Computed properties of Ti4In2CO (P-3m1)

The starting structure is that of Ti2AlN (P6_3/mmc), with N replaced by equal parts of C and O and Al replaced by In in one ordered arrangement.

Method
PBEsol: plane-wave DFT, gave the structure
MACE-MPA-0: machine-learned potential, relaxed for itself
r2SCAN: meta-GGA DFT, relaxed for itself

Computing times, on virtual CPUs of a shared Intel Xeon (Granite Rapids) server
Method | k-points | One run
PBEsol | 14×14×3 | 72 s on 1 CPU
r2SCAN | 14×14×3 | 69 s on 1 CPU
MACE-MPA-0 | n/a | under 1 s on 1 CPU
One run is the wall time to compute the 8-atom cell from scratch, at fixed geometry with those k-points, plus any analysis of its bands, orbitals and charges, which differs between methods.

The density of states is a broadened average over interpolated bands, and can be 20% or more from the value at the Fermi level itself. The formation energy's elemental references include diamond-cubic C.

Structure
data_Ti4In2CO
_symmetry_space_group_name_H-M 'P-3m1'
_symmetry_Int_Tables_number 164
_cell_length_a 3.092
_cell_length_b 3.092
_cell_length_c 13.866
_cell_angle_alpha 90
_cell_angle_beta 90
_cell_angle_gamma 120
loop_
_atom_site_label
_atom_site_fract_x
_atom_site_fract_y
_atom_site_fract_z
C1 0 0 0
O1 0 0 0.5
Ti1 0.3333 0.6667 0.0799
Ti2 0.3333 0.6667 0.4203
In1 0.6667 0.3333 0.252

Properties
Method | Formation energy (eV/atom) | Volume per atom (Å³) | Bulk modulus (GPa) | Density of states at E_F (states/eV per atom)
PBEsol | −1.098 | 14.35 | n/a | 0.54
MACE-MPA-0 | −1.041 | 14.93 | 137 | n/a
r2SCAN | −1.134 | 14.65 | n/a | 0.54

It has no band gap in PBEsol, and the states at the Fermi level are mainly Ti d.

Stability
At 0 K, MACE-MPA-0 finds no imaginary vibration in a supercell of 32 atoms.